Cubic Mg6NPAs2 from first principles

Mg6NPAs2 was modelled from Mg6NPBi2 (Fm-3m) by replacing Bi by As.

We optimised the atoms and lattice with plane-wave HSE06 in our DFT code, keeping the symmetry. For comparison we relaxed it with r2SCAN (our DFT code) and the machine-learned potential SevenNet-l3i5.

Computing times, on virtual CPUs of a shared AMD EPYC server
Method | k-points | One run
HSE06 (our DFT code) | 5×5×5 | 41 s on 4 CPUs
HSE06 (VASP) | 3×3×3 | not given
r2SCAN (our DFT code) | 5×5×5 | 21 s on 1 CPU
r2SCAN+rVV10 (our DFT code) | 5×5×5 | 14 s on 1 CPU
DD-r2SCANH (VASP) | 3×3×3 | not given
SevenNet-l3i5 | n/a | under 1 s on 1 CPU
One run is the wall time to compute the 10-atom cell from scratch, at fixed geometry with those k-points, plus any analysis of its bands, orbitals and charges, which differs between methods. One run of DD-r2SCANH (VASP) leaves out the run for its permittivity. Semilocal runs correct the energies, forces and stresses of HSE06 (VASP) for a coarse k-mesh, and a single run's time leaves them out.

A machine-learned potential finds that this structure, once disturbed, distorts and gains at least 94 meV per atom. The formation energy's elemental references include orthorhombic P.

{"space_group": "Fm-3m (No. 225)", "abc_angstrom": [8.951, 8.951, 8.951], "angles": [90, 90, 90], "sites": [["N", "4b", 0, 0, 0.5], ["Mg", "24e", 0, 0, 0.268], ["P", "4a", 0, 0, 0], ["As", "8c", 0.25, 0.25, 0.25]]}

Mg has 4 As at 3.17, 1 N at 2.08 and 1 P at 2.40 Å.

Property | HSE06 | r2SCAN | SevenNet-l3i5
Band gap (eV) | 1.51 | 1.39 | n/a
Formation energy (eV/atom) | −0.610 | −0.654 | −0.584
Volume per atom (Å³) | 17.93 | 17.96 | 18.75
Bulk modulus (GPa) | n/a | n/a | 57
Harmonic-mean electron mass (m_e) | n/a | 0.101 | n/a
Harmonic-mean hole mass (m_e) | n/a | 0.22 | n/a

In HSE06 the gap is direct; the valence edge is mainly As p; the conduction edge is mainly As s and Mg s. GAM typically makes a semiconductor's gap 0.7 eV too narrow. GAM in the program VASP disagrees on the band gap, giving 0.00 eV. Local-orbital AM05 in the program SIESTA disagrees on the band gap, giving 0.76 eV.

At 0 K, PBEsol in our DFT code finds it unstable, with imaginary vibration at the zone centre (down to 134i cm⁻¹).